Relaxed structures: Ge3Si5

In strained Ge3Si5, one Si atom in 20 (site 1 of 5) was replaced by P or Sb. All runs used one cell of 32 atoms, in which the atoms and the lattice normal to the strained plane relaxed.

Ge3Si5 (P3m1), under -3% of biaxial strain in the (0001) plane, relaxed in PBE (VASP):
{"group": "P3m1", "cell": {"a": 3.809, "c": 13.052}, "sites": [["Ge", "1a", 0, 0, 0.7154], ["Ge", "1c", "2/3", "1/3", 0.4643], ["Ge", "1c", "2/3", "1/3", 0.7875], ["Si", "1a", 0, 0, 0.0345], ["Si", "1a", 0, 0, 0.2167], ["Si", "1a", 0, 0, 0.5305], ["Si", "1c", "2/3", "1/3", 0.2785], ["Si", "1c", "2/3", "1/3", 0.9727]]}

P substituting for Si (site 1 of 5) in Ge3Si5 (P3m1), under -3% of biaxial strain in the (0001) plane, 1 in 20, relaxed in PBE (VASP):
{"group": "P3m1", "cell": {"a": 7.618, "c": 13.029}, "sites": [["Ge", "1a", 0, 0, 0.464], ["Ge", "1a", 0, 0, 0.7882], ["Ge", "1c", "2/3", "1/3", 0.7136], ["Ge", "3d", 0.0009, 0.5005, 0.4638], ["Ge", "3d", 0.1677, 0.3353, 0.7168], ["Ge", "3d", 0.5011, 0.0021, 0.7879], ["P", "1a", 0, 0, 0.9755], ["Si", "1a", 0, 0, 0.2776], ["Si", "1c", "2/3", "1/3", 0.0359], ["Si", "1c", "2/3", "1/3", 0.2176], ["Si", "1c", "2/3", "1/3", 0.5284], ["Si", "3d", 0.0006, 0.5003, 0.2773], ["Si", "3d", 0.1664, 0.3328, 0.5308], ["Si", "3d", 0.1665, 0.3329, 0.216], ["Si", "3d", 0.1679, 0.3358, 0.0347], ["Si", "3d", 0.501, 0.0021, 0.9724]]}

Sb substituting for Si (site 1 of 5) in Ge3Si5 (P3m1), under -3% of biaxial strain in the (0001) plane, 1 in 20, relaxed in PBE (VASP):
{"group": "P3m1", "cell": {"a": 7.618, "c": 13.181}, "sites": [["Ge", "1a", 0, 0, 0.464], ["Ge", "1a", 0, 0, 0.7696], ["Ge", "1c", "2/3", "1/3", 0.7154], ["Ge", "3d", 0.1709, 0.3419, 0.7119], ["Ge", "3d", 0.5004, 0.0008, 0.7885], ["Ge", "3d", 0.5009, 0.0018, 0.4632], ["Sb", "1a", 0, 0, 0.9708], ["Si", "1a", 0, 0, 0.278], ["Si", "1c", "2/3", "1/3", 0.0366], ["Si", "1c", "2/3", "1/3", 0.2166], ["Si", "1c", "2/3", "1/3", 0.531], ["Si", "3d", 0.1678, 0.3356, 0.5282], ["Si", "3d", 0.1679, 0.3358, 0.2201], ["Si", "3d", 0.1801, 0.3602, 0.042], ["Si", "3d", 0.5009, 0.0018, 0.2795], ["Si", "3d", 0.501, 0.002, 0.9726]]}
